Relaxed structures: Cr2Ti3Hf2N7

In Cr2Ti3Hf2N7, every Cr atom was replaced by V, Mo or W. Each began in the structure of Cr2Ti3Hf2N7, and the atoms and the lattice relaxed within its symmetry.

Cr2Ti3Hf2N7 (R3m), spin-polarized, relaxed in r2SCAN+rVV10:
{"group": "R3m", "cell": {"a": 3.054, "c": 51.314}, "sites": [["Cr", "3a", 0, 0, 0.5724], ["Cr", "3a", 0, 0, 0.9953], ["Hf", "3a", 0, 0, 0.4301], ["Hf", "3a", 0, 0, 0.7111], ["N", "3a", 0, 0, 0.0703], ["N", "3a", 0, 0, 0.2168], ["N", "3a", 0, 0, 0.3519], ["N", "3a", 0, 0, 0.5035], ["N", "3a", 0, 0, 0.641], ["N", "3a", 0, 0, 0.7895], ["N", "3a", 0, 0, 0.9276], ["Ti", "3a", 0, 0, 0.1469], ["Ti", "3a", 0, 0, 0.2841], ["Ti", "3a", 0, 0, 0.8596]]}

V2Ti3Hf2N7 (R3m), relaxed in PBEsol:
{"group": "R3m", "cell": {"a": 3.018, "c": 51.415}, "sites": [["Hf", "3a", 0, 0, 0.2894], ["Hf", "3a", 0, 0, 0.5696], ["N", "3a", 0, 0, 0.0722], ["N", "3a", 0, 0, 0.21], ["N", "3a", 0, 0, 0.3598], ["N", "3a", 0, 0, 0.4964], ["N", "3a", 0, 0, 0.6485], ["N", "3a", 0, 0, 0.7835], ["N", "3a", 0, 0, 0.9296], ["Ti", "3a", 0, 0, 0.1397], ["Ti", "3a", 0, 0, 0.716], ["Ti", "3a", 0, 0, 0.8534], ["V", "3a", 0, 0, 0.0039], ["V", "3a", 0, 0, 0.4281]]}

V2Ti3Hf2N7 (R3m), relaxed in r2SCAN+rVV10:
{"group": "R3m", "cell": {"a": 3.033, "c": 51.621}, "sites": [["Hf", "3a", 0, 0, 0.2893], ["Hf", "3a", 0, 0, 0.5696], ["N", "3a", 0, 0, 0.0721], ["N", "3a", 0, 0, 0.2103], ["N", "3a", 0, 0, 0.3598], ["N", "3a", 0, 0, 0.4966], ["N", "3a", 0, 0, 0.648], ["N", "3a", 0, 0, 0.7837], ["N", "3a", 0, 0, 0.9297], ["Ti", "3a", 0, 0, 0.1397], ["Ti", "3a", 0, 0, 0.7158], ["Ti", "3a", 0, 0, 0.8536], ["V", "3a", 0, 0, 0.0038], ["V", "3a", 0, 0, 0.4282]]}

Mo2Ti3Hf2N7 (R3m), unstable to distortion according to a learned potential, relaxed in PBEsol:
{"group": "R3m", "cell": {"a": 3.052, "c": 52.33}, "sites": [["Hf", "3a", 0, 0, 0.4309], ["Hf", "3a", 0, 0, 0.7128], ["Mo", "3a", 0, 0, 0.5713], ["Mo", "3a", 0, 0, 0.9966], ["N", "3a", 0, 0, 0.0717], ["N", "3a", 0, 0, 0.2138], ["N", "3a", 0, 0, 0.3547], ["N", "3a", 0, 0, 0.5024], ["N", "3a", 0, 0, 0.6391], ["N", "3a", 0, 0, 0.7897], ["N", "3a", 0, 0, 0.9289], ["Ti", "3a", 0, 0, 0.1462], ["Ti", "3a", 0, 0, 0.2839], ["Ti", "3a", 0, 0, 0.858]]}

Mo2Ti3Hf2N7 (R3m), unstable to distortion according to a learned potential, relaxed in r2SCAN+rVV10:
{"group": "R3m", "cell": {"a": 3.066, "c": 52.608}, "sites": [["Hf", "3a", 0, 0, 0.2871], ["Hf", "3a", 0, 0, 0.5692], ["Mo", "3a", 0, 0, 0.0033], ["Mo", "3a", 0, 0, 0.4286], ["N", "3a", 0, 0, 0.0708], ["N", "3a", 0, 0, 0.2106], ["N", "3a", 0, 0, 0.3609], ["N", "3a", 0, 0, 0.4978], ["N", "3a", 0, 0, 0.6446], ["N", "3a", 0, 0, 0.7865], ["N", "3a", 0, 0, 0.9283], ["Ti", "3a", 0, 0, 0.1421], ["Ti", "3a", 0, 0, 0.7161], ["Ti", "3a", 0, 0, 0.8539]]}

W2Ti3Hf2N7 (R3m), unstable to distortion according to a learned potential, relaxed in PBEsol:
{"group": "R3m", "cell": {"a": 3.052, "c": 52.461}, "sites": [["Hf", "3a", 0, 0, 0.4309], ["Hf", "3a", 0, 0, 0.7132], ["N", "3a", 0, 0, 0.0719], ["N", "3a", 0, 0, 0.2144], ["N", "3a", 0, 0, 0.3541], ["N", "3a", 0, 0, 0.5023], ["N", "3a", 0, 0, 0.6394], ["N", "3a", 0, 0, 0.7897], ["N", "3a", 0, 0, 0.9286], ["Ti", "3a", 0, 0, 0.1463], ["Ti", "3a", 0, 0, 0.2837], ["Ti", "3a", 0, 0, 0.8575], ["W", "3a", 0, 0, 0.5714], ["W", "3a", 0, 0, 0.9967]]}

W2Ti3Hf2N7 (R3m), unstable to distortion according to a learned potential, relaxed in r2SCAN+rVV10:
{"group": "R3m", "cell": {"a": 3.063, "c": 52.691}, "sites": [["Hf", "3a", 0, 0, 0.2868], ["Hf", "3a", 0, 0, 0.5692], ["N", "3a", 0, 0, 0.0712], ["N", "3a", 0, 0, 0.2106], ["N", "3a", 0, 0, 0.3606], ["N", "3a", 0, 0, 0.4978], ["N", "3a", 0, 0, 0.6454], ["N", "3a", 0, 0, 0.7857], ["N", "3a", 0, 0, 0.9282], ["Ti", "3a", 0, 0, 0.1426], ["Ti", "3a", 0, 0, 0.7165], ["Ti", "3a", 0, 0, 0.8538], ["W", "3a", 0, 0, 0.0032], ["W", "3a", 0, 0, 0.4284]]}

Mo2Ti3Hf2N7 (R3m), held on the lattice of Cr2Ti3Hf2N7, relaxed in r2SCAN:
{"group": "R3m", "cell": {"a": 3.061, "c": 51.449}, "sites": [["Hf", "3a", 0, 0, 0.2873], ["Hf", "3a", 0, 0, 0.569], ["Mo", "3a", 0, 0, 0.0033], ["Mo", "3a", 0, 0, 0.4287], ["N", "3a", 0, 0, 0.0709], ["N", "3a", 0, 0, 0.2105], ["N", "3a", 0, 0, 0.361], ["N", "3a", 0, 0, 0.4977], ["N", "3a", 0, 0, 0.6449], ["N", "3a", 0, 0, 0.7864], ["N", "3a", 0, 0, 0.9284], ["Ti", "3a", 0, 0, 0.1419], ["Ti", "3a", 0, 0, 0.7161], ["Ti", "3a", 0, 0, 0.8539]]}

Mo2Ti3Hf2N7 (R3m), held on the lattice of Cr2Ti3Hf2N7, relaxed in PBEsol:
{"group": "R3m", "cell": {"a": 3.044, "c": 50.496}, "sites": [["Hf", "3a", 0, 0, 0.431], ["Hf", "3a", 0, 0, 0.7126], ["Mo", "3a", 0, 0, 0.5713], ["Mo", "3a", 0, 0, 0.9966], ["N", "3a", 0, 0, 0.0716], ["N", "3a", 0, 0, 0.2138], ["N", "3a", 0, 0, 0.3544], ["N", "3a", 0, 0, 0.5025], ["N", "3a", 0, 0, 0.639], ["N", "3a", 0, 0, 0.7899], ["N", "3a", 0, 0, 0.9288], ["Ti", "3a", 0, 0, 0.1463], ["Ti", "3a", 0, 0, 0.2839], ["Ti", "3a", 0, 0, 0.8583]]}

Mo2Ti3Hf2N7 (R3m), held on the lattice of Cr2Ti3Hf2N7, relaxed in r2SCAN+rVV10:
{"group": "R3m", "cell": {"a": 3.054, "c": 51.319}, "sites": [["Hf", "3a", 0, 0, 0.2873], ["Hf", "3a", 0, 0, 0.5691], ["Mo", "3a", 0, 0, 0.0033], ["Mo", "3a", 0, 0, 0.4287], ["N", "3a", 0, 0, 0.0709], ["N", "3a", 0, 0, 0.2104], ["N", "3a", 0, 0, 0.361], ["N", "3a", 0, 0, 0.4977], ["N", "3a", 0, 0, 0.6449], ["N", "3a", 0, 0, 0.7865], ["N", "3a", 0, 0, 0.9284], ["Ti", "3a", 0, 0, 0.1419], ["Ti", "3a", 0, 0, 0.7161], ["Ti", "3a", 0, 0, 0.8539]]}
